Y2PTe (R-3m)

The starting structure is a calculated one from the Alexandria database (agm003186655).

Our DFT code relaxed the cell in r2SCAN, with our DFT code's soft PAW datasets, plane waves to 500 eV, Gaussian smearing of 0.1 eV. A copy was also relaxed with the hybrid HSE06 (our DFT code).

Computing times, on virtual CPUs of a shared AMD EPYC server
Method | k-points | One run
r2SCAN (our DFT code) | 12×12×12 | 43 s on 1 CPU
SCAN (VASP) | 12×12×12 | not given
r2SCAN-L (VASP) | 12×12×12 | not given
HSE06 (our DFT code) | 10×10×10 | 42 s on 8 CPUs
One run is the wall time to compute the 4-atom cell from scratch, at fixed geometry with those k-points, plus any analysis of its bands, orbitals and charges, which differs between methods.

The formation energy's elemental references include orthorhombic P. The plasma energy is the unscreened one, from the bands' slopes on the Fermi surface, which was sampled on a fine grid of its own, and not on the k-mesh. It is not the plasmon's energy, which is shifted by transitions between bands. Among metals that have been measured, Drude fits to optical data mostly come within 10% of such values for simple and noble metals. They are up to about 40% lower for transition metals and their compounds, and lower still for strongly correlated ones. The mean over directions is a root mean square, and can be far from the value in any one direction: here the values in the basal plane and along c differ by a factor of up to 1.7. The resistivity is only the part that phonons cause in a perfect, ordered crystal, by the Boltzmann equation with harmonic phonons and no thermal expansion. In tests, half of 74 compounds measured 1.1 to 2 times r2SCAN's value, or 1.2 to 2.1 times PBEsol's, in part from their defects. A quarter measured more, carbides often several times as much, and a few about a third less than was computed. The mean over directions is the inverse of the mean conductivity, and is near a polycrystal's value. HSE06 tends to make a metal's bands too wide and its moments too large, so a GGA is often nearer to measurement.

The crystal is trigonal (R-3m). Its primitive cell in POSCAR format:
Y2PTe
1.0
-2.0628 3.5729 0
2.0628 3.5729 0
2.0628 -1.191 -7.0416
P Y Te
1 2 1
Direct
0 0 0
0.4738 0.2631 0.2107
0.5262 0.7369 0.7893
0 0.5 0.5

Property | Method and value
Formation energy (eV/atom) | r2SCAN gives −1.824, HSE06 gives −1.807
Volume per atom (Å³) | r2SCAN gives 25.95, HSE06 gives 25.64
Resistivity from phonons at 300 K (mean over directions), in μΩ cm | r2SCAN gives 25.6
Drude plasma energy (mean over directions), in eV | r2SCAN gives 3.88

It has no band gap in r2SCAN, and the states at the Fermi level are mainly Y d. It has none in HSE06 either.

At 0 K, r2SCAN finds no imaginary vibration in a supercell of 256 atoms.